Computed properties of Ag3Si2 (R-3m)

Ag3Si2 was derived from Cu3Si2 (R-3m) by replacing Cu by Ag.

How was it computed?
We optimised the atoms and lattice with plane-wave r2SCAN in our DFT code, keeping the symmetry. For comparison we relaxed it with the hybrid HSE06 (our DFT code) and PBEsol (our DFT code).

Computing times, on virtual CPUs of a shared AMD EPYC server
Method | k-points | One run
r2SCAN (our DFT code) | 15×15×15 | 2 min on 1 CPU
PBEsol (our DFT code) | 15×15×15 | 65 s on 1 CPU
MS-PBEl (VASP) | 15×15×15 | not given
r2SCAN+SOC (our DFT code) | 15×15×15 | 1.8 min on 2 CPUs
HSE06 (our DFT code) | 12×12×12 | 32 s on 16 CPUs
RPA@r2SCAN (VASP) | n/a | not given
One run is the wall time to compute the 5-atom cell from scratch, at fixed geometry with those k-points, plus any analysis of its bands, orbitals and charges, which differs between methods. The RPA's time for a cell covers about twenty starts of its program, on the primitive cell and several k-meshes, which count as one run.

HSE06 tends to make a metal's bands too wide and its moments too large, so a GGA is often nearer to measurement. The density of states is a broadened average over interpolated bands, and can be 20% or more from the value at the Fermi level itself.

Where are the atoms?
data_Ag3Si2
_symmetry_space_group_name_H-M 'R-3m'
_symmetry_Int_Tables_number 166
_cell_length_a 2.93
_cell_length_b 2.93
_cell_length_c 33.012
_cell_angle_alpha 90
_cell_angle_beta 90
_cell_angle_gamma 120
loop_
_atom_site_label
_atom_site_fract_x
_atom_site_fract_y
_atom_site_fract_z
Si1 0 0 0.3995
Ag1 0 0 0
Ag2 0 0 0.2024

What does the calculation predict?
Formation energy (eV/atom): r2SCAN gives 0.335, HSE06 gives 0.310, PBEsol gives 0.178
Volume per atom (Å³): r2SCAN gives 16.37, HSE06 gives 16.50, PBEsol gives 15.89
Bulk modulus (GPa): HSE06 gives 98, PBEsol gives 115
Density of states at E_F (states/eV per atom): r2SCAN gives 0.28, HSE06 gives 0.25, PBEsol gives 0.29
Highest phonon at Γ (cm⁻¹): r2SCAN gives 257, HSE06 gives 261, PBEsol gives 277

It has no band gap in r2SCAN. It has none in HSE06 either.

What is known of its stability?
At 0 K, r2SCAN finds no imaginary vibration at the zone centre, though the machine-learned potential SevenNet-l3i5 finds it unstable, with imaginary vibration in a supercell of 80 atoms (down to 87i cm⁻¹). In r2SCAN it is unstable against its elements. The RPA's numerical error is about 5 meV per atom in a crystal with a clear gap and 15 in one without, or at times three times that, so it doesn't resolve smaller differences. In RPA@r2SCAN (VASP), at the r2SCAN geometry, this crystal's formation energy from the elements is 0.333 eV/atom.